Relaxed structures: Mg2Si

In Mg2Si, a fraction x of the Mg atoms was replaced by Sr. Every composition used one cell of 12 atoms with 8 of these sites, and the atoms and the lattice relaxed.

SrMg3Si2 (Pn-3m), relaxed in PBEsol (VASP):
{"group": "Pn-3m", "origin": 2, "cell": {"a": 6.735}, "sites": [["Mg", "6d", 0.25, 0.25, 0.75], ["Si", "4c", 0, 0, 0.5], ["Sr", "2a", 0.25, 0.25, 0.25]]}

SrMgSi (F-43m), relaxed in r2SCAN (VASP):
{"group": "F-43m", "cell": {"a": 7.005}, "sites": [["Mg", "4c", 0.25, 0.25, 0.25], ["Si", "4a", 0, 0, 0], ["Sr", "4d", 0.25, 0.25, 0.75]]}

SrMgSi (F-43m), relaxed in PBEsol (VASP):
{"group": "F-43m", "cell": {"a": 6.935}, "sites": [["Mg", "4c", 0.25, 0.25, 0.25], ["Si", "4a", 0, 0, 0], ["Sr", "4d", 0.25, 0.25, 0.75]]}

SrMgSi (F-43m), relaxed in revTPSS (VASP):
{"group": "F-43m", "cell": {"a": 6.978}, "sites": [["Mg", "4c", 0.25, 0.25, 0.25], ["Si", "4a", 0, 0, 0], ["Sr", "4d", 0.25, 0.25, 0.75]]}

Sr7MgSi4 (P-43m), unstable to distortion according to a learned potential, relaxed in PBEsol (VASP):
{"group": "P-43m", "cell": {"a": 7.408}, "sites": [["Mg", "1a", 0, 0, 0], ["Si", "4e", 0.2442, 0.2442, 0.7558], ["Sr", "1b", 0.5, 0.5, 0.5], ["Sr", "3c", 0, 0.5, 0.5], ["Sr", "3d", 0, 0, 0.5]]}

Sr2Si (Fm-3m), relaxed in r2SCAN (VASP):
{"group": "Fm-3m", "cell": {"a": 7.631}, "sites": [["Si", "4a", 0, 0, 0], ["Sr", "8c", 0.25, 0.25, 0.25]]}

Sr2Si (Fm-3m), relaxed in revTPSS (VASP):
{"group": "Fm-3m", "cell": {"a": 7.627}, "sites": [["Si", "4a", 0, 0, 0], ["Sr", "8c", 0.25, 0.25, 0.25]]}
